Relaxed structures: LaMoN2

In LaMoN2, a fraction x of the Mo atoms was replaced by W. Every composition used one cell of 12 atoms with 3 of these sites, and the atoms and the lattice relaxed.

LaMoN2 (P4/mmm), relaxed in r2SCAN (our DFT code):
{"group": "P4/mmm", "cell": {"a": 4.04, "c": 3.529}, "sites": [["La", "1a", 0, 0, 0], ["Mo", "1d", 0.5, 0.5, 0.5], ["N", "2e", 0, 0.5, 0.5]]}

LaMoN2 (started in P4/mmm), relaxed in SOGGA (VASP):
{"group": "C2/m", "cell": {"a": 5.674, "b": 5.672, "c": 3.434, "beta": 90.01}, "sites": [["La", "2a", 0, 0, 0], ["Mo", "2d", 0, 0.5, 0.5], ["N", "4f", 0.25, 0.25, 0.5]]}

LaMoN2 (P4/mmm), relaxed in HISS (our DFT code):
{"group": "P4/mmm", "cell": {"a": 3.999, "c": 3.528}, "sites": [["La", "1a", 0, 0, 0], ["Mo", "1d", 0.5, 0.5, 0.5], ["N", "2e", 0, 0.5, 0.5]]}

LaMoN2 (started in P4/mmm), relaxed in HSE06 (our DFT code):
{"group": "C2/m", "cell": {"a": 5.674, "b": 5.673, "c": 3.517, "beta": 90.01}, "sites": [["La", "2a", 0, 0, 0], ["Mo", "2d", 0, 0.5, 0.5], ["N", "4f", 0.25, 0.25, 0.5]]}

La3Mo2WN6 (C2/m), relaxed in PBEsol (our DFT code) (doubtful: it relaxed to a cell whose proportions differ from the given one's by over 8%):
{"group": "C2/m", "cell": {"a": 8.959, "b": 5.685, "c": 6.657, "beta": 98.09}, "sites": [["La", "2a", 0, 0, 0], ["La", "4i", 0.166, 0.5, 0.6675], ["Mo", "4i", 0.1696, 0.5, 0.167], ["N", "4e", 0.25, 0.25, 0], ["N", "8j", 0.0835, 0.2486, 0.3348], ["W", "2c", 0, 0, 0.5]]}

La3Mo2WN6 (C2/m), relaxed in SOGGA (VASP):
{"group": "C2/m", "cell": {"a": 8.913, "b": 5.676, "c": 6.637, "beta": 98.41}, "sites": [["La", "2a", 0, 0, 0], ["La", "4i", 0.166, 0.5, 0.6676], ["Mo", "4i", 0.17, 0.5, 0.1674], ["N", "4e", 0.25, 0.25, 0], ["N", "8j", 0.0837, 0.2489, 0.3347], ["W", "2c", 0, 0, 0.5]]}

La3Mo2WN6 (C2/m), relaxed in HISS (our DFT code):
{"group": "C2/m", "cell": {"a": 9.056, "b": 5.663, "c": 6.672, "beta": 96.79}, "sites": [["La", "2a", 0, 0, 0], ["La", "4i", 0.166, 0.5, 0.6649], ["Mo", "4i", 0.1671, 0.5, 0.1602], ["N", "4e", 0.25, 0.25, 0], ["N", "8j", 0.0821, 0.2469, 0.335], ["W", "2c", 0, 0, 0.5]]}

La3Mo2WN6 (C2/m), relaxed in HSE06 (our DFT code):
{"group": "C2/m", "cell": {"a": 9.05, "b": 5.679, "c": 6.68, "beta": 97.1}, "sites": [["La", "2a", 0, 0, 0], ["La", "4i", 0.1661, 0.5, 0.666], ["Mo", "4i", 0.1681, 0.5, 0.1631], ["N", "4e", 0.25, 0.25, 0], ["N", "8j", 0.0827, 0.2477, 0.3348], ["W", "2c", 0, 0, 0.5]]}

La3MoW2N6 (C2/m), unstable to distortion according to a learned potential, relaxed in PBEsol (our DFT code) (doubtful: it relaxed to a cell whose proportions differ from the given one's by over 8%):
{"group": "C2/m", "cell": {"a": 8.965, "b": 5.686, "c": 6.66, "beta": 98.05}, "sites": [["La", "2d", 0, 0.5, 0.5], ["La", "4i", 0.1674, 0, 0.1654], ["Mo", "2b", 0, 0.5, 0], ["N", "4f", 0.25, 0.25, 0.5], ["N", "8j", 0.0832, 0.2486, 0.8318], ["W", "4i", 0.1638, 0, 0.6657]]}

LaWN2 (C2/m), relaxed in r2SCAN (our DFT code):
{"group": "C2/m", "cell": {"a": 5.707, "b": 5.706, "c": 3.545, "beta": 90.02}, "sites": [["La", "2a", 0, 0, 0], ["N", "4f", 0.25, 0.25, 0.5], ["W", "2d", 0, 0.5, 0.5]]}

LaWN2 (started in C2/m), relaxed in PBEsol (our DFT code) (doubtful: it relaxed to a cell whose proportions differ from the given one's by over 8%):
{"group": "Cmmm", "cell": {"a": 5.685, "b": 5.687, "c": 3.467}, "sites": [["La", "2a", 0, 0, 0], ["N", "4f", 0.25, 0.25, 0.5], ["W", "2c", 0, 0.5, 0.5]]}

LaWN2 (C2/m), relaxed in SOGGA (VASP):
{"group": "C2/m", "cell": {"a": 5.684, "b": 5.681, "c": 3.437, "beta": 90.02}, "sites": [["La", "2a", 0, 0, 0], ["N", "4f", 0.25, 0.25, 0.5], ["W", "2d", 0, 0.5, 0.5]]}

LaWN2 (C2/m), relaxed in HISS (our DFT code):
{"group": "C2/m", "cell": {"a": 5.662, "b": 5.661, "c": 3.537, "beta": 90.01}, "sites": [["La", "2a", 0, 0, 0], ["N", "4f", 0.25, 0.25, 0.5], ["W", "2d", 0, 0.5, 0.5]]}
